Relaxed structures: TiNbSi2

Films of TiNbSi2 with (010) faces were cut to different thicknesses. Each has the bulk's composition, and bare surfaces. Indices refer to the conventional cell of the ordered crystal (Immm). The in-plane lattice was held at the bulk's, and all atoms relaxed.

The (010) surface of TiNbSi2 (Immm), 4.5 Å film, relaxed in PBEsol (Quantum ESPRESSO):
8
Lattice="7.5046 0 0 0 3.5366 0 0 0 15.2341" pbc="T T F"
Si 1.857 0 6.649
Si 5.647 0 6.649
Ti 0 1.768 6.564
Nb 3.752 1.768 6.572
Si 1.895 1.768 8.585
Si 5.61 1.768 8.585
Nb 0 0 8.662
Ti 3.752 0 8.67

The (010) surface of TiNbSi2 (Immm), 6.7 Å film, relaxed in PBEsol (Quantum ESPRESSO):
12
Lattice="7.5046 0 0 0 3.5366 0 0 0 17.4681" pbc="T T F"
Ti 0 1.768 6.564
Nb 3.752 1.768 6.565
Si 1.864 0 6.66
Si 5.641 0 6.66
Nb 0 0 8.734
Ti 3.752 0 8.734
Si 1.937 1.768 8.734
Si 5.568 1.768 8.734
Si 1.864 0 10.808
Si 5.641 0 10.808
Ti 0 1.768 10.904
Nb 3.752 1.768 10.903

The (010) surface of TiNbSi2 (Immm), 8.9 Å film, relaxed in PBEsol (Quantum ESPRESSO):
16
Lattice="7.5046 0 0 0 3.5366 0 0 0 19.702" pbc="T T F"
Ti 0 1.768 6.505
Nb 3.752 1.768 6.514
Si 1.857 0 6.635
Si 5.648 0 6.635
Nb 0 0 8.699
Ti 3.752 0 8.652
Si 1.919 1.768 8.723
Si 5.586 1.768 8.723
Si 1.833 0 10.979
Si 5.671 0 10.979
Nb 3.752 1.768 11.003
Ti 0 1.768 11.05
Si 1.896 1.768 13.067
Si 5.609 1.768 13.067
Nb 0 0 13.188
Ti 3.752 0 13.197
